RbK4AgSb2 (R-3m)

RbK4AgSb2 was modelled from RbK4CuSb2 (R-3m) by replacing Cu by Ag.

Structure relaxed by HSE06 in a DFT program. Relaxed separately: r2SCAN, PBEsol+D4+SOC and the machine-learned potential SevenNet-0+D3(BJ).

Computing times, on virtual CPUs of a shared AMD EPYC server
Method | k-points | One run
HSE06 | 5×5×5 | 37 s on 6 CPUs
r2SCAN | 5×5×5 | 50 s on 1 CPU
PBEsol+D4+SOC | 5×5×5 | 53 s on 1 CPU
SevenNet-0+D3(BJ) | n/a | under 1 s on 1 CPU
One run is the wall time to compute the 8-atom cell from scratch, at fixed geometry with those k-points, plus any analysis of its bands, orbitals and charges, which differs between methods.

Band gap (eV): HSE06 gives 1.29, r2SCAN gives 1.25, PBEsol+D4+SOC gives 0.75
Formation energy (eV/atom): HSE06 gives −0.465, r2SCAN gives −0.532, SevenNet-0+D3(BJ) gives −0.413
Volume per atom (Å³): HSE06 gives 38.59, r2SCAN gives 37.96, PBEsol+D4+SOC gives 35.96, SevenNet-0+D3(BJ) gives 36.63
Bulk modulus (GPa): PBEsol+D4+SOC gives 17, SevenNet-0+D3(BJ) gives 17
Harmonic-mean electron mass (m_e): r2SCAN gives 0.205, PBEsol+D4+SOC gives 0.178
Harmonic-mean hole mass (m_e): r2SCAN gives 0.88, PBEsol+D4+SOC gives 0.70
Shear modulus (GPa): PBEsol+D4+SOC gives 6, SevenNet-0+D3(BJ) gives 7
Highest TO phonon at Γ (cm⁻¹): HSE06 gives 182, r2SCAN gives 186, PBEsol+D4+SOC gives 194, SevenNet-0+D3(BJ) gives 188

In HSE06 the gap is indirect.

At 0 K, HSE06 finds no imaginary vibration at the zone centre.

The crystal is trigonal (R-3m). Its primitive cell in fractional coordinates:
a, b, c = 6.023, 6.023, 10.424 Å; α, β, γ = 106.79°, 90°, 60°
K 0.1293 0.7413 0.612
K 0.8707 0.2587 0.388
K 0.2822 0.4356 0.1533
K 0.7178 0.5644 0.8467
Ag 0.5 0 0.5
Rb 0 0 0
Sb 0.4091 0.1819 0.7728
Sb 0.5909 0.8181 0.2272